Crystal record: Sc3Co2Pd (P4/mmm)

The starting structure is a calculated one from the Alexandria database (agm002313722).

Structure relaxed by r2SCAN in our DFT code. Also run on that structure: PBEsol+SOC (VASP). Relaxed separately: PBEsol (our DFT code) and the machine-learned potential SevenNet-0.

Computing times, on virtual CPUs of a shared AMD EPYC server
Method | k-points | One run
r2SCAN (our DFT code) | 12×12×4 | 87 s on 1 CPU
r2SCAN (VASP) | 12×12×4 | not given
PBEsol (our DFT code) | 12×12×4 | 48 s on 1 CPU
PBEsol+SOC (VASP) | 12×12×4 | not given
r2SCAN+rVV10 (our DFT code) | 12×12×4 | 53 s on 1 CPU
HSE06 (our DFT code) | 11×11×4 | 42 s on 12 CPUs
SevenNet-0 | n/a | under 1 s on 1 CPU
PBEsol+DMFT (w2dynamics) | 12×12×4 | not given
One run is the wall time to compute the 6-atom cell from scratch, at fixed geometry with those k-points, plus any analysis of its bands, orbitals and charges, which differs between methods. DMFT's k-points and times are for primitive cells, which can have fewer atoms, and one run covers its bands and all the iterations of its loop.

r2SCAN tends to overstate a metal's moments. The density of states is a broadened average over interpolated bands, and can be 20% or more from the value at the Fermi level itself. The spins were started parallel, and another order may lie lower.

The crystal is tetragonal (P4/mmm). Its primitive cell in POSCAR format:
Sc3Co2Pd
1.0
3.1951 0 0
0 3.1951 0
0 0 9.6006
Sc Co Pd
3 2 1
Direct
0 0 0
0 0 0.321
0 0 0.679
0.5 0.5 0.1661
0.5 0.5 0.8339
0.5 0.5 0.5

At 0 K, PBEsol finds no imaginary vibration at the zone centre.

Formation energy (eV/atom): r2SCAN gives −0.561, PBEsol gives −0.543, SevenNet-0 gives −0.579
Spin moment per atom (μB): r2SCAN gives 0.16, PBEsol gives 0.08, PBEsol+SOC gives 0.14
Volume per atom (Å³): r2SCAN gives 16.34, PBEsol gives 15.50, SevenNet-0 gives 16.25
Bulk modulus (GPa): PBEsol gives 102, SevenNet-0 gives 132
Density of states at E_F (states/eV per atom): r2SCAN gives 0.35, PBEsol gives 0.58, PBEsol+SOC gives 0.49
Highest phonon at Γ (cm⁻¹): PBEsol gives 291, SevenNet-0 gives 207

It has no band gap in r2SCAN. It has none in HSE06 either. Dynamical mean-field theory (PBEsol+DMFT in w2dynamics; U = 7.3 eV and J = 0.88 eV on Co d; U = 5.1 eV and J = 0.7 eV on Pd d) describes the paramagnet at 600 K. Such results depend on U and J. The paramagnet is a Fermi liquid. It has a mass enhancement of 1.5 and no large unscreened d moment.